Relaxed structures: YAuGe

Films of YAuGe with (11-20) faces were cut to different thicknesses. Each has the bulk's composition, and bare surfaces. The in-plane lattice was held at the bulk's, and all atoms relaxed.

YAuGe (P63mc), relaxed in PBEsol (GPAW):
{"group": "P6_3mc", "cell": {"a": 4.419, "c": 7.206}, "sites": [["Au", "2b", "1/3", "2/3", 0.2458], ["Ge", "2b", "1/3", "2/3", 0.8281], ["Y", "2a", 0, 0, 0.0352]]}

The (11-20) surface of YAuGe (P63mc), 4.4 Å film, relaxed in PBEsol (GPAW):
12
Lattice="7.2068 0 0 0 7.6535 0 0 0 15.2056" pbc="T T F"
Ge 1.54 1.451 6.34
Ge 5.143 6.203 6.34
Au 5.143 1.306 6.423
Au 1.54 6.347 6.423
Y 3.341 3.827 6.931
Y 6.945 3.827 6.931
Y 3.341 0 8.275
Y 6.945 0 8.275
Au 1.54 2.521 8.782
Au 5.143 5.133 8.782
Ge 5.143 2.376 8.866
Ge 1.54 5.277 8.866

The (11-20) surface of YAuGe (P63mc), 6.6 Å film, relaxed in PBEsol (GPAW):
18
Lattice="7.2068 0 0 0 7.6535 0 0 0 17.4113" pbc="T T F"
Ge 1.08 1.353 6.267
Ge 4.684 6.3 6.267
Au 5.613 1.145 6.563
Au 2.01 6.508 6.563
Y 3.309 3.457 6.659
Y 6.912 4.197 6.659
Y 3.449 0.313 8.706
Au 1.214 2.404 8.706
Ge 5.404 2.66 8.706
Ge 1.8 4.993 8.706
Au 4.818 5.25 8.706
Y 7.052 7.34 8.706
Au 5.613 1.145 10.848
Y 3.309 3.457 10.752
Y 6.912 4.197 10.752
Au 2.01 6.508 10.848
Ge 1.08 1.353 11.144
Ge 4.684 6.3 11.144

The (11-20) surface of YAuGe (P63mc), 8.8 Å film, relaxed in PBEsol (GPAW):
24
Lattice="7.2068 0 0 0 7.6535 0 0 0 19.6169" pbc="T T F"
Ge 1.183 1.428 6.32
Ge 4.786 6.226 6.32
Au 5.644 1.023 6.545
Au 2.041 6.63 6.545
Y 3.229 3.789 6.647
Y 6.833 3.864 6.647
Ge 4.892 2.564 8.602
Ge 1.288 5.089 8.602
Y 3.412 0.018 8.713
Y 7.015 7.636 8.713
Au 1.688 2.472 8.769
Au 5.292 5.181 8.769
Au 5.292 1.354 10.848
Au 1.688 6.299 10.848
Y 3.412 3.845 10.904
Y 7.015 3.809 10.904
Ge 1.288 1.262 11.015
Ge 4.892 6.391 11.015
Y 6.833 0.038 12.97
Y 3.229 7.616 12.97
Au 2.041 2.803 13.072
Au 5.644 4.85 13.072
Ge 4.786 2.399 13.297
Ge 1.183 5.254 13.297
